Computed properties of TiMoTe4 (Pmn21)

The starting structure is that of MoTe2 (P2_1/m), with half of the Mo replaced by Ti in one ordered arrangement.

PBE+D3(BJ): plane-wave DFT (VASP), gave the structure

Computing times, on virtual CPUs of a shared server
Method | k-points | One run
PBE+D3(BJ) (VASP) | 5×9×2 | 5.9 min on 2 CPUs
r2SCAN+rVV10 (VASP) | 5×9×2 | 8 min on 4 CPUs
One run is the wall time to compute the 12-atom cell from scratch, at fixed geometry with those k-points, plus any analysis of its bands, orbitals and charges, which differs between methods.

The density of states is a broadened average over interpolated bands, and can be 20% or more from the value at the Fermi level itself.

The crystal is orthorhombic (Pmn21). Its primitive cell in fractional coordinates:
a, b, c = 6.562, 3.412, 13.065 Å; α, β, γ = 90°, 90°, 90°
Ti 0.1923 0 0.0049
Ti 0.3077 0.5 0.5049
Mo 0.8246 0.5 0.9945
Mo 0.6754 0 0.4945
Te 0.4457 0.5 0.894
Te 0.5795 0 0.1062
Te 0.9328 0 0.8423
Te 0.0757 0.5 0.1582
Te 0.4243 0 0.6582
Te 0.5672 0.5 0.3423
Te 0.9205 0.5 0.6062
Te 0.0543 0 0.394

Method | Formation energy (eV/atom) | Volume per atom (Å³) | Density of states within 0.4 eV of E_F (states/eV per atom)
PBE+D3(BJ) | −0.399 | 24.37 | 0.56

It has no band gap in PBE+D3(BJ), and the states at the Fermi level are mainly Mo d, Te p and Ti d. Local-orbital rev-vdW-DF2 in the program CP2K disagrees on the volume per atom, giving 26.31 Å³.